Relaxed structures: TiPtSi

Films of TiPtSi with (110) faces were cut to different thicknesses. Each has the bulk's composition, and bare surfaces. Indices refer to the conventional cell of the ordered crystal (F-43m). The in-plane lattice was held at the bulk's, and all atoms relaxed.

The (110) surface of TiPtSi (F-43m), 4.2 Å film, relaxed in PBE (Quantum ESPRESSO):
6
Lattice="5.8994 0 0 0 4.1715 0 0 0 15.0866" pbc="T T F"
Pt 4.39 0 6.572
Ti 0.022 2.086 6.561
Si 2.963 2.086 6.559
Si 0.013 0 8.528
Ti 2.972 0 8.525
Pt 1.44 2.086 8.514

The (110) surface of TiPtSi (F-43m), 6.3 Å film, relaxed in PBE (Quantum ESPRESSO):
9
Lattice="5.8994 0 0 0 4.1715 0 0 0 17.1732" pbc="T T F"
Ti 0.019 2.086 6.472
Pt 4.431 0 6.64
Si 3.057 2.086 6.596
Ti 2.826 0 8.587
Si 5.869 0 8.587
Pt 1.364 2.086 8.587
Pt 4.431 0 10.533
Si 3.057 2.086 10.578
Ti 0.019 2.086 10.701

The (110) surface of TiPtSi (F-43m), 8.3 Å film, relaxed in PBE (Quantum ESPRESSO):
12
Lattice="5.8994 0 0 0 4.1715 0 0 0 19.2597" pbc="T T F"
Ti 0.036 2.086 6.482
Pt 4.444 0 6.633
Si 3.077 2.086 6.615
Ti 2.868 0 8.589
Si 5.872 0 8.582
Pt 1.401 2.086 8.594
Pt 4.351 0 10.665
Si 2.922 2.086 10.678
Ti 5.818 2.086 10.671
Si 0.127 0 12.644
Pt 1.494 2.086 12.627
Ti 2.986 0 12.778

The (110) surface of TiPtSi (F-43m), 10.4 Å film, relaxed in PBE (Quantum ESPRESSO):
15
Lattice="5.8994 0 0 0 4.1715 0 0 0 21.3463" pbc="T T F"
Ti 0.05 2.086 6.478
Pt 4.457 0 6.633
Si 3.085 2.086 6.614
Ti 2.882 0 8.591
Si 5.879 0 8.59
Pt 1.406 2.086 8.593
Pt 4.394 0 10.673
Si 2.914 2.086 10.673
Ti 5.845 2.086 10.673
Ti 2.882 0 12.756
Si 5.879 0 12.757
Pt 1.406 2.086 12.753
Pt 4.457 0 14.713
Si 3.085 2.086 14.732
Ti 0.05 2.086 14.868
